Trigonal In3Al3Sb2As4 from first principles

In3Al3Sb2As4 was built from In3Al3P2As4 (P3m1; itself made from InAs by substitution) by replacing P by Sb.

Method
Structure relaxed by r2SCAN in our DFT code. Relaxed separately: the hybrid HSE06 (our DFT code) and PBEsol (our DFT code).

Computing times, on virtual CPUs of a shared AMD EPYC server
Method | k-points | One run
r2SCAN (our DFT code) | 7×7×1 | 47 s on 1 CPU
r2SCAN (VASP) | 7×7×1 | not given
PBEsol (our DFT code) | 7×7×1 | 33 s on 1 CPU
SCAN (GPAW) | 7×7×1 | not given
rMS-RPBEl (VASP) | 7×7×1 | not given
B1WC (VASP) | 4×4×1 | not given
HSE06 (our DFT code) | 7×7×1 | 71 s on 4 CPUs
One run is the wall time to compute the 12-atom cell from scratch, at fixed geometry with those k-points, plus any analysis of its bands, orbitals and charges, which differs between methods. Semilocal runs correct the energies, forces and stresses of B1WC (VASP) for a coarse k-mesh, and a single run's time leaves them out.

Spin-orbit coupling is left out of the properties listed below, though the crystal holds Sb.

Structure
data_In3Al3Sb2As4
_symmetry_space_group_name_H-M 'P3m1'
_symmetry_Int_Tables_number 156
_cell_length_a 4.286
_cell_length_b 4.286
_cell_length_c 20.962
_cell_angle_alpha 90
_cell_angle_beta 90
_cell_angle_gamma 120
loop_
_atom_site_label
_atom_site_fract_x
_atom_site_fract_y
_atom_site_fract_z
Al1 0.6667 0.3333 0.9611
Al2 0.6667 0.3333 0.4529
Al3 0.3333 0.6667 0.2812
Sb1 0 0 0.497
Sb2 0.6667 0.3333 0.3257
As1 0 0 0.9943
As2 0.6667 0.3333 0.8442
As3 0.3333 0.6667 0.6753
As4 0.3333 0.6667 0.1643
In1 0.3333 0.6667 0.8011
In2 0 0 0.632
In3 0 0 0.121

Properties
Property | Method and value
Band gap (eV) | r2SCAN gives 0.54, HSE06 gives 0.82, PBEsol gives 0.10
Formation energy (eV/atom) | r2SCAN gives −0.382, HSE06 gives −0.371, PBEsol gives −0.202
Volume per atom (Å³) | r2SCAN gives 27.79, HSE06 gives 27.76, PBEsol gives 27.54
Bulk modulus (GPa) | HSE06 gives 60, PBEsol gives 56

In r2SCAN the gap is direct; the valence edge is mainly Sb p; the conduction edge is mainly In s and As s.

Stability
At 0 K, r2SCAN finds no imaginary vibration at the zone centre.